Mg3HfZr5 (Cm)

This crystal was modelled from MgZr2 (R-3m) by replacing 16.7% of the Zr by Hf in an ordered pattern.

Method
We optimised the atoms and lattice with plane-wave PBEsol, keeping the symmetry. For comparison we relaxed it with the machine-learned potential PET-OMAD-S and r2SCAN.

Computing times, on virtual CPUs of a shared AMD EPYC server
Method | k-points | One run
PBEsol | 6×6×4 | 67 s on 1 CPU
r2SCAN | 6×6×4 | 81 s on 1 CPU
PET-OMAD-S | n/a | under 1 s on 1 CPU
One run is the wall time to compute the 9-atom cell from scratch, at fixed geometry with those k-points, plus any analysis of its bands, orbitals and charges, which differs between methods.

The density of states is a broadened average over interpolated bands, and can be 20% or more from the value at the Fermi level itself.

Structure
{"space_group": "Cm (No. 8)", "abc_angstrom": [5.515, 9.57, 7.916], "angles": [90, 103.49, 90], "sites": [["Mg", "2a", 0.9993, 0, 0.0007], ["Mg", "4b", 0.0005, 0.3337, 0.0003], ["Hf", "2a", 0.7803, 0, 0.3425], ["Zr", "4b", 0.2802, 0.1665, 0.3422], ["Zr", "4b", 0.2208, 0.3343, 0.6572], ["Zr", "2a", 0.2173, 0, 0.6573]]}

Properties
Property | Method and value
Formation energy (eV/atom) | PBEsol gives 0.044, PET-OMAD-S gives 0.063, r2SCAN gives 0.036
Volume per atom (Å³) | PBEsol gives 22.57, PET-OMAD-S gives 22.40, r2SCAN gives 23.36
Bulk modulus (GPa) | PBEsol gives 72, PET-OMAD-S gives 61, r2SCAN gives 73
Density of states within 0.4 eV of E_F (states/eV per atom) | PBEsol gives 0.86, r2SCAN gives 0.71
Shear modulus (GPa) | PBEsol gives 40, PET-OMAD-S gives 25, r2SCAN gives 46
Debye temperature from elasticity (K) | PBEsol gives 307, PET-OMAD-S gives 244, r2SCAN gives 331

It has no band gap in PBEsol, and the states at the Fermi level are mainly Zr d.

Stability
At 0 K, PBEsol finds no imaginary vibration at the zone centre. In PBEsol it is unstable against its elements.